Relaxed structures: Ba2AgPd3Zn4

In Ba2AgPd3Zn4, every Ag atom was replaced by Si or Cu. Each began in the structure of Ba2AgPd3Zn4, and the atoms and the lattice relaxed within its symmetry.

Ba2AgPd3Zn4 (C222), relaxed in r2SCAN:
{"group": "C222", "cell": {"a": 6.465, "b": 10.218, "c": 6.503}, "sites": [["Ag", "2c", 0, 0.5, 0.5], ["Ba", "4k", 0.25, 0.25, 0.7533], ["Pd", "2a", 0, 0, 0], ["Pd", "2b", 0, 0.5, 0], ["Pd", "2d", 0, 0, 0.5], ["Zn", "8l", 0.2428, 0.1176, 0.2444]]}

Ba2AgPd3Zn4 (C222), relaxed in PBEsol:
{"group": "C222", "cell": {"a": 6.283, "b": 10.203, "c": 6.452}, "sites": [["Ag", "2c", 0, 0.5, 0.5], ["Ba", "4k", 0.25, 0.25, 0.7542], ["Pd", "2a", 0, 0, 0], ["Pd", "2b", 0, 0.5, 0], ["Pd", "2d", 0, 0, 0.5], ["Zn", "8l", 0.2435, 0.1209, 0.246]]}

Ba2AgPd3Zn4 (C222), relaxed in HSE06:
{"group": "C222", "cell": {"a": 6.59, "b": 10.261, "c": 6.562}, "sites": [["Ag", "2c", 0, 0.5, 0.5], ["Ba", "4k", 0.25, 0.25, 0.7537], ["Pd", "2a", 0, 0, 0], ["Pd", "2b", 0, 0.5, 0], ["Pd", "2d", 0, 0, 0.5], ["Zn", "8l", 0.2418, 0.1151, 0.2435]]}

Ba2AgPd3Zn4 (C222), relaxed in HSE12s:
{"group": "C222", "cell": {"a": 6.663, "b": 10.241, "c": 6.572}, "sites": [["Ag", "2c", 0, 0.5, 0.5], ["Ba", "4k", 0.25, 0.25, 0.7538], ["Pd", "2a", 0, 0, 0], ["Pd", "2b", 0, 0.5, 0], ["Pd", "2d", 0, 0, 0.5], ["Zn", "8l", 0.2415, 0.1131, 0.2433]]}

Ba2Pd3SiZn4 (C222), unstable to distortion according to a learned potential, relaxed in PBEsol:
{"group": "C222", "cell": {"a": 6.177, "b": 10.296, "c": 6.32}, "sites": [["Ba", "4k", 0.25, 0.25, 0.7554], ["Pd", "2a", 0, 0, 0], ["Pd", "2b", 0, 0.5, 0], ["Pd", "2d", 0, 0, 0.5], ["Si", "2c", 0, 0.5, 0.5], ["Zn", "8l", 0.2451, 0.3774, 0.2559]]}

Ba2Pd3SiZn4 (C222), unstable to distortion according to a learned potential, relaxed in HSE06:
{"group": "C222", "cell": {"a": 6.329, "b": 10.396, "c": 6.484}, "sites": [["Ba", "4k", 0.25, 0.25, 0.7538], ["Pd", "2a", 0, 0, 0], ["Pd", "2b", 0, 0.5, 0], ["Pd", "2d", 0, 0, 0.5], ["Si", "2c", 0, 0.5, 0.5], ["Zn", "8l", 0.2443, 0.381, 0.2547]]}

Ba2Pd3SiZn4 (C222), unstable to distortion according to a learned potential, relaxed in HSE12s:
{"group": "C222", "cell": {"a": 6.353, "b": 10.395, "c": 6.51}, "sites": [["Ba", "4k", 0.25, 0.25, 0.7534], ["Pd", "2a", 0, 0, 0], ["Pd", "2b", 0, 0.5, 0], ["Pd", "2d", 0, 0, 0.5], ["Si", "2c", 0, 0.5, 0.5], ["Zn", "8l", 0.2446, 0.3821, 0.2542]]}

Ba2CuPd3Zn4 (C222), relaxed in PBEsol:
{"group": "C222", "cell": {"a": 6.448, "b": 10.084, "c": 6.18}, "sites": [["Ba", "4k", 0.25, 0.25, 0.754], ["Cu", "2c", 0, 0.5, 0.5], ["Pd", "2a", 0, 0, 0], ["Pd", "2b", 0, 0.5, 0], ["Pd", "2d", 0, 0, 0.5], ["Zn", "8l", 0.2469, 0.382, 0.2544]]}

Ba2CuPd3Zn4 (C222), relaxed in HSE06:
{"group": "C222", "cell": {"a": 6.727, "b": 10.171, "c": 6.307}, "sites": [["Ba", "4k", 0.25, 0.25, 0.7535], ["Cu", "2c", 0, 0.5, 0.5], ["Pd", "2a", 0, 0, 0], ["Pd", "2b", 0, 0.5, 0], ["Pd", "2d", 0, 0, 0.5], ["Zn", "8l", 0.249, 0.388, 0.2521]]}

Ba2CuPd3Zn4 (C222), relaxed in HSE12s:
{"group": "C222", "cell": {"a": 6.752, "b": 10.191, "c": 6.338}, "sites": [["Ba", "4k", 0.25, 0.25, 0.7535], ["Cu", "2c", 0, 0.5, 0.5], ["Pd", "2a", 0, 0, 0], ["Pd", "2b", 0, 0.5, 0], ["Pd", "2d", 0, 0, 0.5], ["Zn", "8l", 0.2498, 0.3894, 0.2514]]}
